Relaxed structures: Ba2LaNbO6

Films of Ba2LaNbO6 with (010) faces were cut to different thicknesses. Each has the bulk's composition, and bare surfaces. The in-plane lattice was held at the bulk's, and all atoms relaxed.

The (010) surface of Ba2LaNbO6 (C2/m), 6.1 Å film, relaxed in PBEsol (Quantum ESPRESSO):
20
Lattice="8.5615 -0.0059 0 -0.0918 6.1421 0 0 0 18.8384" pbc="T T F"
O 0.126 1.519 6.967
O 8.344 4.617 6.967
La 4.281 -0.003 7.688
Nb 0 0 7.992
Ba 6.651 3.003 8.107
Ba 1.819 3.133 8.107
O 6.551 0.237 8.17
O 1.919 5.899 8.17
O 4.102 1.673 9.067
O 4.368 4.463 9.067
O 0.133 1.395 9.772
O 8.337 4.741 9.772
Ba 6.145 0.059 10.732
O 6.246 2.825 10.669
O 2.224 3.311 10.669
Ba 2.324 6.077 10.732
Nb 4.235 3.068 10.846
La -0.046 3.071 11.151
O 4.109 1.549 11.872
O 4.361 4.587 11.872

The (010) surface of Ba2LaNbO6 (C2/m), 9.1 Å film, relaxed in PBEsol (Quantum ESPRESSO):
30
Lattice="8.5615 -0.0059 0 -0.0918 6.1421 0 0 0 21.8655" pbc="T T F"
O 0.16 1.532 6.672
O 8.31 4.604 6.672
Nb 0 0 7.701
Ba 6.752 3.006 7.925
Ba 1.718 3.13 7.925
O 6.541 0.314 7.982
O 1.928 5.823 7.982
La 4.281 -0.003 8.085
O 0.194 1.409 9.345
O 8.276 4.727 9.345
O 3.913 1.694 9.476
O 4.557 4.442 9.476
Ba 1.902 0.038 10.933
O 6.148 2.631 10.933
La -0.046 3.071 10.933
Nb 4.235 3.068 10.933
O 2.322 3.505 10.933
Ba 6.567 6.098 10.933
O 3.913 1.694 12.389
O 4.557 4.442 12.389
O 0.194 1.409 12.52
O 8.276 4.727 12.52
La 4.281 -0.003 13.78
O 6.541 0.314 13.884
Ba 6.752 3.006 13.94
Ba 1.718 3.13 13.94
O 1.928 5.823 13.884
Nb 0 0 14.165
O 0.16 1.532 15.194
O 8.31 4.604 15.194

The (010) surface of Ba2LaNbO6 (C2/m), 12.1 Å film, relaxed in PBEsol (Quantum ESPRESSO):
40
Lattice="8.5615 -0.0059 0 -0.0918 6.1421 0 0 0 24.8926" pbc="T T F"
O 0.157 1.518 6.786
O 8.312 4.619 6.786
Nb 0 0 7.814
La 4.281 -0.003 7.835
O 6.551 0.288 8.092
Ba 6.725 3 8.055
Ba 1.744 3.137 8.055
O 1.919 5.848 8.092
O 3.981 1.704 9.204
O 4.489 4.432 9.204
O 0.171 1.416 9.525
O 8.299 4.72 9.525
O 6.182 2.664 10.736
O 2.288 3.472 10.736
Ba 2.046 0.035 10.756
Nb 4.235 3.068 10.79
Ba 6.424 6.101 10.756
La -0.046 3.071 11.134
O 3.909 1.652 12.067
O 4.561 4.484 12.067
O 0.326 1.416 12.826
O 8.143 4.72 12.826
La 4.281 -0.003 13.758
Nb 0 0 14.103
Ba 2.189 3.033 14.137
Ba 6.281 3.103 14.137
O 6.614 0.398 14.157
O 1.855 5.738 14.157
O 4.064 1.652 15.367
O 4.406 4.484 15.367
O 0.254 1.364 15.688
O 8.216 4.772 15.688
Ba 6.071 0.063 16.838
O 6.245 2.774 16.801
O 2.224 3.362 16.801
Ba 2.399 6.073 16.838
La -0.046 3.071 17.057
Nb 4.235 3.068 17.079
O 4.077 1.551 18.106
O 4.392 4.586 18.106
